Relaxed structures: Mn2NH

One point defect at a time was put into Mn2NH: N vacancy; H vacancy. The perfect cell has 28 atoms. Its lattice was held, and the atoms relaxed.

A neutral N vacancy in Mn2NH (R-3m), 28-atom cell, spin-polarized, relaxed in PBE:
{"group": "R-3", "cell": {"a": 7.344, "c": 13.689}, "sites": [["H", "3b", 0, 0, 0.5], ["H", "18f", 0.0441, 0.2362, 0.1672], ["Mn", "6c", 0, 0, 0.2517], ["Mn", "18f", 0.0469, 0.2384, 0.4154], ["Mn", "18f", 0.0479, 0.2397, 0.9169], ["N", "18f", 0.0523, 0.245, 0.667]]}

A neutral H vacancy in Mn2NH (R-3m), 28-atom cell, spin-polarized, relaxed in PBE:
{"group": "R-3", "cell": {"a": 7.344, "c": 13.689}, "sites": [["H", "18f", 0.0484, 0.2392, 0.6665], ["Mn", "6c", 0, 0, 0.2491], ["Mn", "18f", 0.0467, 0.238, 0.4174], ["Mn", "18f", 0.0482, 0.2393, 0.9159], ["N", "3b", 0, 0, 0.5], ["N", "18f", 0.0477, 0.2373, 0.1659]]}
